Relaxed structures: MgPb3S2SeTe

In MgPb3S2SeTe, every Mg atom was replaced by Ge, Cd, Sn or Hg. Each began in the structure of MgPb3S2SeTe, and the atoms and the lattice relaxed within its symmetry.

Pb3GeS2SeTe (I4mm), unstable to distortion according to a learned potential, relaxed in PBEsol (VASP):
{"group": "I4mm", "cell": {"a": 5.975, "c": 24.529}, "sites": [["Ge", "2a", 0, 0, 0.3593], ["Ge", "2a", 0, 0, 0.6223], ["Pb", "2a", 0, 0, 0.1243], ["Pb", "2a", 0, 0, 0.8549], ["Pb", "4b", 0, 0.5, 0.0066], ["Pb", "4b", 0, 0.5, 0.2421], ["S", "2a", 0, 0, 0.26], ["S", "2a", 0, 0, 0.7418], ["S", "4b", 0, 0.5, 0.128], ["Se", "2a", 0, 0, 0.0077], ["Se", "2a", 0, 0, 0.5182], ["Te", "4b", 0, 0.5, 0.3791]]}

CdPb3S2SeTe (I4mm), unstable to distortion according to a learned potential, relaxed in PBEsol (VASP):
{"group": "I4mm", "cell": {"a": 6.0, "c": 24.419}, "sites": [["Cd", "2a", 0, 0, 0.3542], ["Cd", "2a", 0, 0, 0.6293], ["Pb", "2a", 0, 0, 0.1269], ["Pb", "2a", 0, 0, 0.8823], ["Pb", "4b", 0, 0.5, 0.0105], ["Pb", "4b", 0, 0.5, 0.2409], ["S", "2a", 0, 0, 0.2464], ["S", "2a", 0, 0, 0.7343], ["S", "4b", 0, 0.5, 0.1263], ["Se", "2a", 0, 0, 0.0018], ["Se", "2a", 0, 0, 0.5202], ["Te", "4b", 0, 0.5, 0.3745]]}

SnPb3S2SeTe (I4mm), unstable to distortion according to a learned potential, relaxed in PBEsol (VASP):
{"group": "I4mm", "cell": {"a": 6.072, "c": 24.424}, "sites": [["Pb", "2a", 0, 0, 0.1245], ["Pb", "2a", 0, 0, 0.8614], ["Pb", "4b", 0, 0.5, 0.0066], ["Pb", "4b", 0, 0.5, 0.2436], ["S", "2a", 0, 0, 0.2543], ["S", "2a", 0, 0, 0.7464], ["S", "4b", 0, 0.5, 0.1276], ["Se", "2a", 0, 0, 0.0055], ["Se", "2a", 0, 0, 0.5069], ["Sn", "2a", 0, 0, 0.3655], ["Sn", "2a", 0, 0, 0.6233], ["Te", "4b", 0, 0.5, 0.3784]]}

HgPb3S2SeTe (I4mm), relaxed in PBEsol (VASP):
{"group": "I4mm", "cell": {"a": 6.019, "c": 24.442}, "sites": [["Hg", "2a", 0, 0, 0.3591], ["Hg", "2a", 0, 0, 0.6303], ["Pb", "2a", 0, 0, 0.1279], ["Pb", "2a", 0, 0, 0.8832], ["Pb", "4b", 0, 0.5, 0.0116], ["Pb", "4b", 0, 0.5, 0.2395], ["S", "2a", 0, 0, 0.2435], ["S", "2a", 0, 0, 0.7337], ["S", "4b", 0, 0.5, 0.1254], ["Se", "2a", 0, 0, 0.0003], ["Se", "2a", 0, 0, 0.5226], ["Te", "4b", 0, 0.5, 0.3732]]}

CdPb3S2SeTe (I4mm), held on the lattice of MgPb3S2SeTe, relaxed in r2SCAN (VASP):
{"group": "I4mm", "cell": {"a": 6.004, "c": 25.074}, "sites": [["Cd", "2a", 0, 0, 0.3552], ["Cd", "2a", 0, 0, 0.6274], ["Pb", "2a", 0, 0, 0.1245], ["Pb", "2a", 0, 0, 0.8515], ["Pb", "4b", 0, 0.5, 0.0104], ["Pb", "4b", 0, 0.5, 0.2397], ["S", "2a", 0, 0, 0.2515], ["S", "2a", 0, 0, 0.7332], ["S", "4b", 0, 0.5, 0.1308], ["Se", "2a", 0, 0, 0.0087], ["Se", "2a", 0, 0, 0.5217], ["Te", "4b", 0, 0.5, 0.3823]]}

CdPb3S2SeTe (I4mm), held on the lattice of MgPb3S2SeTe, relaxed in PBEsol (VASP):
{"group": "I4mm", "cell": {"a": 5.95, "c": 24.559}, "sites": [["Cd", "2a", 0, 0, 0.3559], ["Cd", "2a", 0, 0, 0.6281], ["Pb", "2a", 0, 0, 0.1241], ["Pb", "2a", 0, 0, 0.8554], ["Pb", "4b", 0, 0.5, 0.0107], ["Pb", "4b", 0, 0.5, 0.2417], ["S", "2a", 0, 0, 0.25], ["S", "2a", 0, 0, 0.7354], ["S", "4b", 0, 0.5, 0.1298], ["Se", "2a", 0, 0, 0.0041], ["Se", "2a", 0, 0, 0.5204], ["Te", "4b", 0, 0.5, 0.3811]]}
